Crystal record: MgHg4SSe4 (R3m)

MgHg4SSe4 was modelled from MgZn4SSe4 (R3m; itself made from Zn5SSe4 by substitution) by replacing Zn by Hg.

Method
We optimised the atoms and lattice with plane-wave r2SCAN in VASP, keeping the symmetry. We then ran the hybrid HSE06 (VASP) on the result. For comparison we relaxed it with PBEsol (Quantum ESPRESSO).

Computing times, on virtual CPUs of a shared Intel Xeon server
Method | k-points | One run
r2SCAN (VASP) | 7×7×7 | not given
PBEsol (Quantum ESPRESSO) | 7×7×7 | 4.7 min on 8 CPUs
mBEEF (VASP) | 7×7×7 | not given
HSE06 (VASP) | 4×4×4 | not given
One run is the wall time to compute the 10-atom cell from scratch, at fixed geometry with those k-points, plus any analysis of its bands, orbitals and charges, which differs between methods.

Spin-orbit coupling is left out of the properties listed below, though the crystal holds Hg. The formation energy's elemental references include the S8 molecule.

Structure
{"space_group": "R3m (No. 160, hexagonal axes)", "abc_angstrom": [4.313, 4.313, 52.605], "angles": [90, 90, 120], "sites": [["Mg", "3a", 0, 0, 0.6002], ["S", "3a", 0, 0, 0.0493], ["Hg", "3a", 0, 0, 0.0006], ["Hg", "3a", 0, 0, 0.3972], ["Hg", "3a", 0, 0, 0.7996], ["Hg", "3a", 0, 0, 0.202], ["Se", "3a", 0, 0, 0.4483], ["Se", "3a", 0, 0, 0.8504], ["Se", "3a", 0, 0, 0.2531], ["Se", "3a", 0, 0, 0.6492]]}

Mg has 4 Se at 2.58 to 2.59 Å.

Properties
Method | Band gap (eV) | Formation energy (eV/atom) | Volume per atom (Å³)
r2SCAN | 0.00 | −0.468 | 28.24
HSE06 | 0.30 | n/a | n/a
PBEsol | 0.00 | −0.385 | 27.64

It has no band gap in r2SCAN.

Stability
At 0 K, the machine-learned potential PET-OMat-S finds no imaginary vibration in a supercell of 40 atoms.